Computed properties of YGa2AlAs4 (I-42m)

This crystal was modelled from InGa2AlSb4 (I-42m; itself made from GaSb by substitution) by replacing Sb by As, then replacing In by Y.

How was it computed?
r2SCAN: meta-GGA DFT, gave the structure
HSE06: hybrid DFT, relaxed for itself
PBEsol: plane-wave DFT, relaxed for itself
PET-OMAD-S: machine-learned potential, relaxed for itself

Computing times, on virtual CPUs of a shared AMD EPYC server
Method | k-points | One run
r2SCAN | 8×8×8 | 2.1 min on 1 CPU
PBEsol | 8×8×8 | 84 s on 1 CPU
r2SCAN+SOC | 8×8×8 | 1.7 min on 2 CPUs
HSE06 | 8×8×8 | 69 s on 16 CPUs
PET-OMAD-S | n/a | under 1 s on 1 CPU
One run is the wall time to compute the 8-atom cell from scratch, at fixed geometry with those k-points, plus any analysis of its bands, orbitals and charges, which differs between methods.

What does the calculation predict?
Property | Method and value
Band gap (eV) | r2SCAN gives 1.10, HSE06 gives 1.46, PBEsol gives 0.70
Formation energy (eV/atom) | r2SCAN gives −0.594, HSE06 gives −0.590, PBEsol gives −0.401, PET-OMAD-S gives −0.416
Volume per atom (Å³) | r2SCAN gives 25.49, HSE06 gives 25.62, PBEsol gives 25.23, PET-OMAD-S gives 25.29
Bulk modulus (GPa) | HSE06 gives 64, PBEsol gives 62, PET-OMAD-S gives 60
Harmonic-mean electron mass (m_e) | r2SCAN gives 0.133, HSE06 gives 0.134, PBEsol gives 0.106
Shear modulus (GPa) | HSE06 gives 21, PBEsol gives 15, PET-OMAD-S gives 15

In r2SCAN the gap is nearly direct; the valence edge is mainly As p; the conduction edge is mainly Ga s and As s. The tight-binding model GFN1-xTB has no result, as its cell changes shape by over a third as it relaxes.

What is known of its stability?
At 0 K, r2SCAN finds no imaginary vibration at the zone centre.

Where are the atoms?
Tetragonal, I-42m (No. 121), with a = 5.896 Å, c = 11.731 Å
Al 2a (0, 0, 0)
Ga 4d (0, 1/2, 1/4)
Y 2b (0, 0, 1/2)
As 8i (0.272, 0.272, 0.3665)

Y has 4 As at 2.76 Å; Al has 4 As at 2.46 Å; Ga has 4 As at 2.50 Å.